Relaxed structures: In2PAs

Shear strain was applied to In2PAs between [110] and [001]. The strain is the decrease of the right angle between them, in hundredths of a radian. Indices refer to the conventional cell of the ordered crystal (P-4m2). On the cubic axes of the simpler crystal in which P and As aren't told apart, [001] is of the type <100> and [110] is of the type <100>. Only the atoms relaxed in the strained cells.

In2PAs (P-4m2), +1.5% shear strain between [110] and [001], relaxed in PBEsol (Quantum ESPRESSO):
{"group": "C2", "cell": {"a": 5.984, "b": 5.983, "c": 5.97, "beta": 90.86}, "sites": [["As", "2a", 0, 0.498, 0], ["In", "4c", 0.2493, 0.7513, 0.2585], ["P", "2b", 0, 0.9994, 0.5]]}

In2PAs (P-4m2), +3% shear strain between [110] and [001], relaxed in PBEsol (Quantum ESPRESSO):
{"group": "C2", "cell": {"a": 5.984, "b": 5.983, "c": 5.971, "beta": 91.72}, "sites": [["As", "2a", 0, 0.4962, 0], ["In", "4c", 0.2488, 0.7526, 0.2585], ["P", "2b", 0, 0.9985, 0.5]]}

In2PAs (P-4m2), +4.5% shear strain between [110] and [001], relaxed in PBEsol (Quantum ESPRESSO):
{"group": "C2", "cell": {"a": 5.985, "b": 5.983, "c": 5.972, "beta": 92.58}, "sites": [["As", "2a", 0, 0.4943, 0], ["In", "4c", 0.2481, 0.7539, 0.2585], ["P", "2b", 0, 0.9978, 0.5]]}
